Relaxed structures: HfNbMo2N4

In HfNbMo2N4, every Mo atom was replaced by V, Ru or W. Each began in the structure of HfNbMo2N4, and the atoms and the lattice relaxed within its symmetry.

HfNbMo2N4 (P3m1), relaxed in LDA (VASP):
{"group": "P3m1", "cell": {"a": 2.948, "c": 10.868}, "sites": [["Hf", "1b", "1/3", "2/3", 0.8768], ["Mo", "1a", 0, 0, 0.1251], ["Mo", "1b", "1/3", "2/3", 0.3732], ["N", "1c", "2/3", "1/3", 0.0121], ["N", "1c", "2/3", "1/3", 0.2513], ["N", "1c", "2/3", "1/3", 0.4918], ["N", "1c", "2/3", "1/3", 0.7467], ["Nb", "1a", 0, 0, 0.623]]}

HfNbMo2N4 (P3m1), relaxed in r2SCAN+rVV10 (our DFT code):
{"group": "P3m1", "cell": {"a": 2.963, "c": 11.045}, "sites": [["Hf", "1b", "1/3", "2/3", 0.8757], ["Mo", "1a", 0, 0, 0.1257], ["Mo", "1b", "1/3", "2/3", 0.374], ["N", "1c", "2/3", "1/3", 0.0127], ["N", "1c", "2/3", "1/3", 0.2519], ["N", "1c", "2/3", "1/3", 0.4931], ["N", "1c", "2/3", "1/3", 0.7444], ["Nb", "1a", 0, 0, 0.6227]]}

HfNbV2N4 (P3m1), relaxed in PBEsol (our DFT code):
{"group": "P3m1", "cell": {"a": 2.904, "c": 10.573}, "sites": [["Hf", "1b", "1/3", "2/3", 0.8821], ["N", "1c", "2/3", "1/3", 0.0174], ["N", "1c", "2/3", "1/3", 0.251], ["N", "1c", "2/3", "1/3", 0.4864], ["N", "1c", "2/3", "1/3", 0.7456], ["Nb", "1a", 0, 0, 0.618], ["V", "1a", 0, 0, 0.1313], ["V", "1b", "1/3", "2/3", 0.3683]]}

HfNbV2N4 (P3m1), relaxed in LDA (VASP):
{"group": "P3m1", "cell": {"a": 2.893, "c": 10.527}, "sites": [["Hf", "1b", "1/3", "2/3", 0.883], ["N", "1c", "2/3", "1/3", 0.017], ["N", "1c", "2/3", "1/3", 0.2503], ["N", "1c", "2/3", "1/3", 0.4848], ["N", "1c", "2/3", "1/3", 0.7481], ["Nb", "1a", 0, 0, 0.6183], ["V", "1a", 0, 0, 0.1311], ["V", "1b", "1/3", "2/3", 0.3673]]}

HfNbV2N4 (P3m1), relaxed in r2SCAN+rVV10 (our DFT code):
{"group": "P3m1", "cell": {"a": 2.911, "c": 10.662}, "sites": [["Hf", "1b", "1/3", "2/3", 0.8821], ["N", "1c", "2/3", "1/3", 0.0166], ["N", "1c", "2/3", "1/3", 0.2506], ["N", "1c", "2/3", "1/3", 0.4868], ["N", "1c", "2/3", "1/3", 0.7463], ["Nb", "1a", 0, 0, 0.6184], ["V", "1a", 0, 0, 0.131], ["V", "1b", "1/3", "2/3", 0.3681]]}

HfNbRu2N4 (P3m1), relaxed in PBEsol (our DFT code):
{"group": "P3m1", "cell": {"a": 3.103, "c": 11.726}, "sites": [["Hf", "1b", "1/3", "2/3", 0.879], ["N", "1c", "2/3", "1/3", 0.0022], ["N", "1c", "2/3", "1/3", 0.3121], ["N", "1c", "2/3", "1/3", 0.5581], ["N", "1c", "2/3", "1/3", 0.7679], ["Nb", "1a", 0, 0, 0.642], ["Ru", "1a", 0, 0, 0.0713], ["Ru", "1b", "1/3", "2/3", 0.2674]]}

HfNbRu2N4 (P3m1), relaxed in LDA (VASP):
{"group": "P3m1", "cell": {"a": 3.098, "c": 11.327}, "sites": [["Hf", "1b", "1/3", "2/3", 0.8786], ["N", "1c", "2/3", "1/3", 0.0038], ["N", "1c", "2/3", "1/3", 0.3199], ["N", "1c", "2/3", "1/3", 0.5464], ["N", "1c", "2/3", "1/3", 0.765], ["Nb", "1a", 0, 0, 0.6355], ["Ru", "1a", 0, 0, 0.0752], ["Ru", "1b", "1/3", "2/3", 0.2755]]}

HfNbRu2N4 (P3m1), relaxed in r2SCAN+rVV10 (our DFT code):
{"group": "P3m1", "cell": {"a": 3.114, "c": 11.62}, "sites": [["Hf", "1b", "1/3", "2/3", 0.8789], ["N", "1c", "2/3", "1/3", 0.0028], ["N", "1c", "2/3", "1/3", 0.3163], ["N", "1c", "2/3", "1/3", 0.5527], ["N", "1c", "2/3", "1/3", 0.7669], ["Nb", "1a", 0, 0, 0.6371], ["Ru", "1a", 0, 0, 0.0733], ["Ru", "1b", "1/3", "2/3", 0.2722]]}

HfNbW2N4 (P3m1), relaxed in PBEsol (our DFT code):
{"group": "P3m1", "cell": {"a": 2.95, "c": 11.076}, "sites": [["Hf", "1b", "1/3", "2/3", 0.8743], ["N", "1c", "2/3", "1/3", 0.0133], ["N", "1c", "2/3", "1/3", 0.2522], ["N", "1c", "2/3", "1/3", 0.4925], ["N", "1c", "2/3", "1/3", 0.7436], ["Nb", "1a", 0, 0, 0.624], ["W", "1a", 0, 0, 0.1238], ["W", "1b", "1/3", "2/3", 0.3764]]}

HfNbW2N4 (P3m1), relaxed in LDA (VASP):
{"group": "P3m1", "cell": {"a": 2.942, "c": 11.022}, "sites": [["Hf", "1b", "1/3", "2/3", 0.8751], ["N", "1c", "2/3", "1/3", 0.0119], ["N", "1c", "2/3", "1/3", 0.2514], ["N", "1c", "2/3", "1/3", 0.4916], ["N", "1c", "2/3", "1/3", 0.7465], ["Nb", "1a", 0, 0, 0.6247], ["W", "1a", 0, 0, 0.1231], ["W", "1b", "1/3", "2/3", 0.3757]]}

HfNbW2N4 (P3m1), relaxed in r2SCAN+rVV10 (our DFT code):
{"group": "P3m1", "cell": {"a": 2.947, "c": 11.219}, "sites": [["Hf", "1b", "1/3", "2/3", 0.8743], ["N", "1c", "2/3", "1/3", 0.0142], ["N", "1c", "2/3", "1/3", 0.252], ["N", "1c", "2/3", "1/3", 0.4914], ["N", "1c", "2/3", "1/3", 0.7436], ["Nb", "1a", 0, 0, 0.624], ["W", "1a", 0, 0, 0.1245], ["W", "1b", "1/3", "2/3", 0.376]]}
